Relaxed structures: Co2Au2In3Al3

Biaxial strain was applied to Co2Au2In3Al3 in the (001) plane. Positive strain is tensile. Indices refer to the conventional cell of the ordered crystal (Pm). The atoms and the rest of the lattice relaxed, so that the only stress is the imposed one.

Co2Au2In3Al3 (Pm), -2.4% biaxial strain in the (001) plane, relaxed in PBE (Quantum ESPRESSO):
{"group": "Pm", "cell": {"a": 5.242, "b": 4.219, "c": 8.019, "beta": 90.65}, "sites": [["Al", "1a", 0.6767, 0, 0.1693], ["Al", "1b", 0.3843, 0.5, 0.2962], ["Al", "1b", 0.9049, 0.5, 0.0059], ["Au", "1a", 0.1738, 0, 0.1733], ["Au", "1b", 0.1319, 0.5, 0.7078], ["Co", "1a", 0.8755, 0, 0.8611], ["Co", "1b", 0.849, 0.5, 0.3062], ["In", "1a", 0.3925, 0, 0.8597], ["In", "1a", 0.9841, 0, 0.4969], ["In", "1b", 0.6272, 0.5, 0.6236]]}

Co2Au2In3Al3 (Pm), -1.2% biaxial strain in the (001) plane, relaxed in PBE (Quantum ESPRESSO):
{"group": "Pm", "cell": {"a": 5.306, "b": 4.271, "c": 7.877, "beta": 90.7}, "sites": [["Al", "1a", 0.6786, 0, 0.1691], ["Al", "1b", 0.385, 0.5, 0.2972], ["Al", "1b", 0.9055, 0.5, 0.0041], ["Au", "1a", 0.1752, 0, 0.1749], ["Au", "1b", 0.1367, 0.5, 0.7041], ["Co", "1a", 0.8736, 0, 0.8576], ["Co", "1b", 0.8469, 0.5, 0.3072], ["In", "1a", 0.3906, 0, 0.857], ["In", "1a", 0.976, 0, 0.4986], ["In", "1b", 0.6318, 0.5, 0.6302]]}

Co2Au2In3Al3 (Pm), +1.2% biaxial strain in the (001) plane, relaxed in PBE (Quantum ESPRESSO):
{"group": "Pm", "cell": {"a": 5.435, "b": 4.375, "c": 7.651, "beta": 90.72}, "sites": [["Al", "1a", 0.6823, 0, 0.1677], ["Al", "1b", 0.3868, 0.5, 0.2996], ["Al", "1b", 0.9091, 0.5, 0.0023], ["Au", "1a", 0.1799, 0, 0.1774], ["Au", "1b", 0.1434, 0.5, 0.695], ["Co", "1a", 0.8693, 0, 0.8545], ["Co", "1b", 0.8427, 0.5, 0.3104], ["In", "1a", 0.3854, 0, 0.8506], ["In", "1a", 0.9624, 0, 0.5004], ["In", "1b", 0.6387, 0.5, 0.6422]]}

Co2Au2In3Al3 (Pm), +2.4% biaxial strain in the (001) plane, relaxed in PBE (Quantum ESPRESSO) (doubtful):
{"group": "Pm", "cell": {"a": 5.499, "b": 4.427, "c": 7.551, "beta": 90.71}, "sites": [["Al", "1a", 0.6831, 0, 0.1668], ["Al", "1b", 0.3869, 0.5, 0.3026], ["Al", "1b", 0.913, 0.5, 0.0021], ["Au", "1a", 0.1824, 0, 0.1782], ["Au", "1b", 0.1475, 0.5, 0.6872], ["Co", "1a", 0.8671, 0, 0.8542], ["Co", "1b", 0.8401, 0.5, 0.3124], ["In", "1a", 0.382, 0, 0.8467], ["In", "1a", 0.9551, 0, 0.5006], ["In", "1b", 0.6429, 0.5, 0.6492]]}

Co2Au2In3Al3 (Pm), +2.4% biaxial strain in the (001) plane, other dimensions held, relaxed in PBE (Quantum ESPRESSO):
{"group": "Pm", "cell": {"a": 5.499, "b": 4.427, "c": 7.756, "beta": 90.73}, "sites": [["Al", "1a", 0.6885, 0, 0.1666], ["Al", "1b", 0.3927, 0.5, 0.2918], ["Al", "1b", 0.905, 0.5, 0.0024], ["Au", "1a", 0.1836, 0, 0.1803], ["Au", "1b", 0.1381, 0.5, 0.7019], ["Co", "1a", 0.868, 0, 0.8563], ["Co", "1b", 0.8414, 0.5, 0.3087], ["In", "1a", 0.3846, 0, 0.8523], ["In", "1a", 0.9643, 0, 0.5016], ["In", "1b", 0.6338, 0.5, 0.6382]]}
